Computed properties of PtPdS4 (C2/m)

The starting structure is a calculated one from the Alexandria database (agm005789009).

How was it computed?
We optimised the atoms and lattice with plane-wave r2SCAN+D3(BJ) in VASP, keeping the symmetry. We then ran the hybrid HSE06+D3(BJ) (VASP) on the result. For comparison we relaxed it with rev-vdW-DF2 (Quantum ESPRESSO).

Computing times, on virtual CPUs of a shared Intel Xeon server
Method | k-points | One run
r2SCAN+D3(BJ) (VASP) | 11×11×6 | not given
r2SCAN+D3(BJ) (GPAW) | 11×11×6 | 12 min on 8 CPUs
rev-vdW-DF2 (Quantum ESPRESSO) | 11×11×6 | not given
OFR2 (VASP) | 11×11×6 | not given
TPSS (VASP) | 11×11×6 | not given
HSE06+D3(BJ) (VASP) | 6×6×3 | not given
PBEsol+DMFT (w2dynamics) | 10×10×6 | not given
One run is the wall time to compute the 6-atom cell from scratch, at fixed geometry with those k-points, plus any analysis of its bands, orbitals and charges, which differs between methods. DMFT's k-points and times are for primitive cells, which can have fewer atoms, and one run covers its bands and all the iterations of its loop.

Spin-orbit coupling is left out of the properties listed below, though the crystal holds Pt. The formation energy's elemental references include the S8 molecule.

What does the calculation predict?
Band gap (eV): r2SCAN+D3(BJ) gives 0.66, HSE06+D3(BJ) gives 1.07, rev-vdW-DF2 gives 0.43
Formation energy (eV/atom): r2SCAN+D3(BJ) gives −0.398, rev-vdW-DF2 gives −0.375
Volume per atom (Å³): r2SCAN+D3(BJ) gives 19.52, rev-vdW-DF2 gives 19.75
Harmonic-mean electron mass (m_e): r2SCAN+D3(BJ) gives 0.527
Harmonic-mean hole mass (m_e): r2SCAN+D3(BJ) gives 1.76, rev-vdW-DF2 gives 1.69

In r2SCAN+D3(BJ) the gap is indirect; the valence edge is mainly S p; the conduction edge is mainly Pd d and S p. Dynamical mean-field theory (PBEsol+DMFT in w2dynamics; U = 5.1 eV and J = 0.7 eV on Pd d; a static U of 3 eV on S p) describes the paramagnet at 600 K. Such results depend on U and J, and a gap is typically 0.6 eV off. The paramagnet is an insulator, whose states are 3% Pd d just below the gap and 26% just above. It has a gap of about 0.6 eV and no large unscreened d moment.

Where are the atoms?
The crystal is monoclinic (C2/m). Its primitive cell in POSCAR format:
PtPdS4
1.0
5.5642 -1.7584 -0.1132
5.5642 1.7584 -0.1132
-0.9896 0 6.0066
S Pd Pt
4 1 1
Direct
0.114 0.114 0.3721
0.886 0.886 0.6279
0.3859 0.3859 0.1291
0.6141 0.6141 0.8709
0 0 0
0.5 0.5 0.5

Pd has 6 S at 2.38 to 2.39 Å; Pt has 6 S at 2.38 Å.